Trigonal Ga2Al4NAs5 from first principles

This crystal was modelled from Ga2Al4NP5 (P3m1; itself made from AlP by substitution) by replacing P by As.

Structure relaxed by PBEsol in the program VASP. Relaxed separately: the machine-learned potential PET-OMAD-S.

Computing times, on virtual CPUs of a shared server
Method | k-points | One run
PBEsol (VASP) | 8×8×2 | 3.8 min on 1 CPU
PET-OMAD-S | n/a | under 1 s on 1 CPU
One run is the wall time to compute the 12-atom cell from scratch, at fixed geometry with those k-points, plus any analysis of its bands, orbitals and charges, which differs between methods.

A machine-learned potential finds that this structure, once disturbed, distorts and gains at least 58 meV per atom.

The crystal is trigonal (P3m1). Its primitive cell in extended XYZ format, in Å:
12
Lattice="3.8941 0 0 -1.947 3.3724 0 0 0 19.0581" pbc="T T T"
N 0 0 18.211
Al 0 0 2.925
Al 1.947 1.124 6.273
Al 1.947 1.124 12.95
Al 0 0 16.336
As 1.947 1.124 2.065
As 0 0 5.388
As 1.947 1.124 8.736
As 0 0 12.065
As 1.947 1.124 15.399
Ga 1.947 1.124 18.672
Ga 0 0 9.622

Property | PBEsol | PET-OMAD-S
Formation energy (eV/atom) | −0.298 | −0.302
Volume per atom (Å³) | 20.86 | 20.82
Bulk modulus (GPa) | n/a | 76

It has no band gap in PBEsol.

At 0 K, PET-OMAD-S finds it unstable, with imaginary vibration in a supercell of 48 atoms (down to 104i cm⁻¹).